Monoclinic YCr3Fe4O12 from first principles

The starting structure is that of YFe4Cu3O12 (Im-3), with Cu replaced by Cr.

VASP relaxed the atoms and the lattice in PBE+U, with PBE PAW potentials (O, Cr_pv, Fe_pv, Y_sv), a 520 eV cutoff, Gaussian smearing of 0.05 eV, U = 3.7 eV on Cr d, U = 5.3 eV on Fe d and 4×4×4 k-points along the computed cell's own vectors. r2SCAN was run once at that geometry, with no U, from the same starting spins. Its potential for Cr has the 3p shell in the core. The spins are collinear and spin–orbit coupling is left out, so no moment has an orbital part. An atom's moment is the part within a sphere round it, so the atoms' moments needn't add up to the cell's. In a test, such moments on V to Ni lay typically 0.2 to 0.4 μB from measured ordered moments. In a test, a search of spin orders like the one below ended with antiparallel spins for three in four known antiferromagnets, and with parallel ones for seven in eight ferromagnets.

Computing times, on virtual CPUs of a shared server
Method | k-points | Work | Runs | Total CPU time
PBE+U (VASP) | 4×4×4 | 1 cell of 20 atoms, relaxed | 13 | 9 h
r2SCAN (VASP) | 4×4×4 | 1 cell of 20 atoms, fixed geometry | 1 | 65 min
A total includes any relaxation, mostly from another method's geometry, and further runs for band edges, spin states, other properties or references, whose cells and meshes can differ.

A machine-learned potential finds that the relaxed structure, once disturbed, distorts and gains about 55 meV per atom or more. The PBE+U formation energy is against the pure elements, each relaxed by the same method but with no U on Cr or Fe. It includes the fitted corrections of Wang et al. (2021) that the Materials Project uses: −0.687 eV for each O, −1.999 eV for each Cr and −2.256 eV for each Fe. In a test on known compounds, such values lay typically 0.05 eV per atom from measured enthalpies, and over 0.18 in one case of ten. It doesn't show whether the crystal is stable against other compounds.

Net spin moment of the 20-atom cell: PBE+U gives 3.00 μB, r2SCAN gives 2.97 μB
Formation energy: PBE+U gives −2.036 eV/atom
Volume: PBE+U gives 10.65 Å³ per atom

In PBE+U the state given has antiparallel spins that don't cancel, and a gap at the computed k-points. Its spins started with sizes of 4 μB on Cr and 5 μB on Fe. The crystal was first relaxed from a start with parallel spins, and two other patterns of signs were then tried at that geometry. The lower lay 89 meV per atom of Cr or Fe below the first state, so it was relaxed in its turn and is the one given. The first had parallel spins, with a net moment of 29.00 μB for this cell. An order that wasn't tried may lie lower. The relaxation kept the symmetry of the atoms and their starting spins. Any distortions of under 0.02 Å were then averaged out. The crystal started in the space group Im-3 and ended in C2/m. That change may belong to this one state at 0 K, and need not be seen in a sample.

The crystal is monoclinic, C2/m (No. 12), with a = 10.491 Å, b = 7.566 Å, c = 7.463 Å, β = 134.0°. These and the sites are of the conventional cell, and the computed one has 20 atoms.

Element | Site | Position | Spin moment in PBE+U (μB) | Spin moment in r2SCAN (μB)
O | 4i | 0.2875, 0, 0.4411 | −0.15 | −0.17
O | 4i | 0.3390, 0, 0.1327 | 0.09 | 0.12
O | 8j | 0.0033, 0.1719, 0.7013 | 0.01 | 0.00
O | 8j | 0.1765, 0.3041, 0.1809 | −0.01 | 0.00
Cr | 2b | 0, 1/2, 0 | 3.00 | 2.96
Cr | 2d | 0, 1/2, 1/2 | 2.94 | 2.88
Cr | 2c | 0, 0, 1/2 | −2.95 | −2.87
Fe | 4e | 1/4, 1/4, 0 | 4.26 | 4.03
Fe | 4f | 1/4, 1/4, 1/2 | −4.26 | −4.04
Y | 2a | 0, 0, 0 | −0.01 | 0.00